Relaxed structures: GeO2

One point defect at a time was put into GeO2: O vacancy; Ge vacancy; O interstitial. The perfect cell has 27 atoms. Its lattice was held, and the atoms relaxed.

A neutral O vacancy in GeO2 (P3221), 27-atom cell, relaxed in PBEsol:
26
Lattice="-2.495 -4.3215 5.692 4.99 0 5.692 -2.495 4.3215 5.692" pbc="T T T"
Ge -1.116 -1.983 2.816
Ge -0.911 2.006 4.609
O -1.496 0.426 5.194
O 3.28 0.374 5.306
O -1.19 2.973 6.076
O 1.223 -1.318 6.16
Ge -2.576 0.063 6.548
Ge 2.26 -0.005 6.68
O 1.245 1.37 7.084
O -1.459 -3.103 7.294
O -1.713 -0.391 8.011
O 3.179 -0.417 8.112
Ge 1.362 2.381 8.535
Ge -1.418 -1.999 8.705
O 3.024 2.618 9.006
O -1.984 2.662 9.082
O 0.272 -1.795 9.175
O 2.956 -2.719 9.812
O 0.511 1.654 9.895
Ge 1.346 -2.385 10.425
Ge -1.125 1.953 10.449
O -1.818 0.438 10.985
O 1.332 -1.228 11.741
Ge -2.801 0.03 12.397
O 1.349 1.387 12.724
O -1.774 -0.373 13.77
